Relaxed structures: HfWTi2O8

The outermost plane of O on both faces of a (100) film of HfWTi2O8 was replaced by S or Se. The film has 36 atoms in its cell. They relaxed, at the in-plane lattice that an earlier step gave it.

A (100) film of HfWTi2O8, about 10 Å thick ({100} on the underlying tetragonal axes), spin-polarized, relaxed in PBEsol:
36
Lattice="6.0262 0 0 0 6.7168 0 0 0 22.2745" pbc="T T F"
O 5.939 3.358 6.523
O 3.113 3.358 6.568
O 1.473 1.223 7.553
O 4.545 1.262 7.603
Ti 4.541 3.358 7.614
O 1.473 5.494 7.553
O 4.545 5.454 7.603
Hf 1.487 3.358 7.708
Ti 3.036 0 7.924
W 6.001 0 7.938
O 3.046 3.358 9.219
O 6.014 3.358 9.187
O 0.054 0 9.763
O 2.942 0 9.752
Ti 1.492 0 11.137
Hf 4.442 0 11.137
O 1.573 1.993 11.137
O 4.497 2.041 11.137
Ti 0.042 3.358 11.137
W 2.976 3.358 11.137
O 1.573 4.724 11.137
O 4.497 4.676 11.137
O 0.054 0 12.512
O 2.942 0 12.522
O 3.046 3.358 13.055
O 6.014 3.358 13.087
W 6.001 0 14.336
Ti 3.036 0 14.35
Hf 1.487 3.358 14.566
O 1.473 1.223 14.721
O 4.545 1.262 14.672
Ti 4.541 3.358 14.66
O 1.473 5.494 14.721
O 4.545 5.454 14.672
O 3.113 3.358 15.707
O 5.939 3.358 15.751

A (100) film of HfWTi2O8, about 10 Å thick ({100} on the underlying tetragonal axes), with S for the outermost O, spin-polarized, relaxed in PBEsol:
36
Lattice="6.0262 0 0 0 6.7168 0 0 0 22.2279" pbc="T T F"
S 0.033 3.358 5.856
S 3.131 3.358 5.877
O 1.481 1.218 7.645
Ti 4.436 3.358 7.632
O 1.481 5.499 7.645
O 4.543 1.277 7.666
O 4.543 5.44 7.666
Hf 1.413 3.358 7.767
Ti 3.05 0 7.925
W 5.997 0 7.929
O 3.065 3.358 9.142
O 5.963 3.358 9.14
O 2.954 0 9.75
O 0.059 0 9.758
Ti 1.5 0 11.114
Hf 4.456 0 11.114
O 1.575 2.012 11.114
O 4.505 2.048 11.114
Ti 0.04 3.358 11.114
W 3.002 3.358 11.114
O 1.575 4.705 11.114
O 4.505 4.668 11.114
O 0.059 0 12.47
O 2.954 0 12.478
O 3.065 3.358 13.086
O 5.963 3.358 13.088
Ti 3.05 0 14.303
W 5.997 0 14.299
Hf 1.413 3.358 14.461
O 1.481 1.218 14.583
O 4.543 1.277 14.562
Ti 4.436 3.358 14.596
O 4.543 5.44 14.562
O 1.481 5.499 14.583
S 0.033 3.358 16.372
S 3.131 3.358 16.351

A (100) film of HfWTi2O8, about 10 Å thick ({100} on the underlying tetragonal axes), with S for the outermost O, spin-polarized, relaxed in r2SCAN:
36
Lattice="6.0262 0 0 0 6.7168 0 0 0 22.2279" pbc="T T F"
S 0.027 3.358 5.854
S 3.111 3.358 5.858
Ti 4.434 3.358 7.587
O 1.529 1.22 7.675
O 4.491 1.285 7.692
O 4.491 5.432 7.692
O 1.529 5.497 7.675
Hf 1.411 3.358 7.773
W 6.004 0 7.879
Ti 3.061 0 7.952
O 5.97 3.358 9.133
O 3.047 3.358 9.162
O 0.051 0 9.734
O 2.985 0 9.771
Ti 1.485 0 11.114
Hf 4.501 0 11.114
O 1.531 2.016 11.114
O 4.528 2.07 11.114
Ti 0.064 3.358 11.114
W 3.008 3.358 11.114
O 4.528 4.647 11.114
O 1.531 4.701 11.114
O 0.051 0 12.494
O 2.985 0 12.457
O 3.047 3.358 13.066
O 5.97 3.358 13.095
Ti 3.061 0 14.276
W 6.004 0 14.349
O 4.491 1.285 14.536
Hf 1.411 3.358 14.455
O 4.491 5.432 14.536
O 1.529 1.22 14.553
Ti 4.434 3.358 14.641
O 1.529 5.497 14.553
S 0.027 3.358 16.374
S 3.111 3.358 16.37

A (100) film of HfWTi2O8, about 10 Å thick ({100} on the underlying tetragonal axes), with Se for the outermost O, spin-polarized, relaxed in PBEsol:
36
Lattice="6.0262 0 0 0 6.7168 0 0 0 22.2279" pbc="T T F"
Se 3.058 3.358 5.665
Se 5.965 3.358 5.66
O 1.486 1.226 7.642
O 1.486 5.49 7.642
O 4.533 1.282 7.665
Ti 4.541 3.358 7.706
O 4.533 5.435 7.665
Hf 1.508 3.358 7.755
Ti 3.049 0 7.928
W 5.999 0 7.921
O 3.075 3.358 9.12
O 5.978 3.358 9.086
O 0.055 0 9.753
O 2.951 0 9.754
Ti 1.49 0 11.114
Hf 4.456 0 11.114
O 1.543 2.004 11.114
O 4.513 2.063 11.114
Ti 0.045 3.358 11.114
W 2.974 3.358 11.114
O 1.543 4.713 11.114
O 4.513 4.654 11.114
O 0.055 0 12.475
O 2.951 0 12.474
O 3.075 3.358 13.108
O 5.978 3.358 13.142
Ti 3.049 0 14.3
W 5.999 0 14.307
Hf 1.508 3.358 14.473
Ti 4.541 3.358 14.522
O 1.486 1.226 14.586
O 4.533 1.282 14.563
O 4.533 5.435 14.563
O 1.486 5.49 14.586
Se 3.058 3.358 16.563
Se 5.965 3.358 16.568

A (100) film of HfWTi2O8, about 10 Å thick ({100} on the underlying tetragonal axes), with Se for the outermost O, spin-polarized, relaxed in r2SCAN:
36
Lattice="6.0262 0 0 0 6.7168 0 0 0 22.2279" pbc="T T F"
Se 3.051 3.358 5.647
Se 5.969 3.358 5.649
O 1.532 1.228 7.663
O 4.486 1.285 7.688
Ti 4.53 3.358 7.696
O 4.486 5.432 7.688
O 1.532 5.489 7.663
Hf 1.504 3.358 7.753
W 6.006 0 7.874
Ti 3.054 0 7.952
O 3.066 3.358 9.108
O 5.973 3.358 9.063
O 0.049 0 9.729
O 2.978 0 9.772
Ti 1.474 0 11.114
Hf 4.495 0 11.114
O 1.509 2.009 11.114
O 4.53 2.076 11.114
Ti 0.055 3.358 11.114
W 2.98 3.358 11.114
O 4.53 4.641 11.114
O 1.509 4.708 11.114
O 0.049 0 12.499
O 2.978 0 12.456
O 3.066 3.358 13.12
O 5.973 3.358 13.164
Ti 3.054 0 14.276
W 6.006 0 14.354
O 4.486 1.285 14.54
Hf 1.504 3.358 14.475
Ti 4.53 3.358 14.532
O 4.486 5.432 14.54
O 1.532 1.228 14.565
O 1.532 5.489 14.565
Se 3.051 3.358 16.581
Se 5.969 3.358 16.579
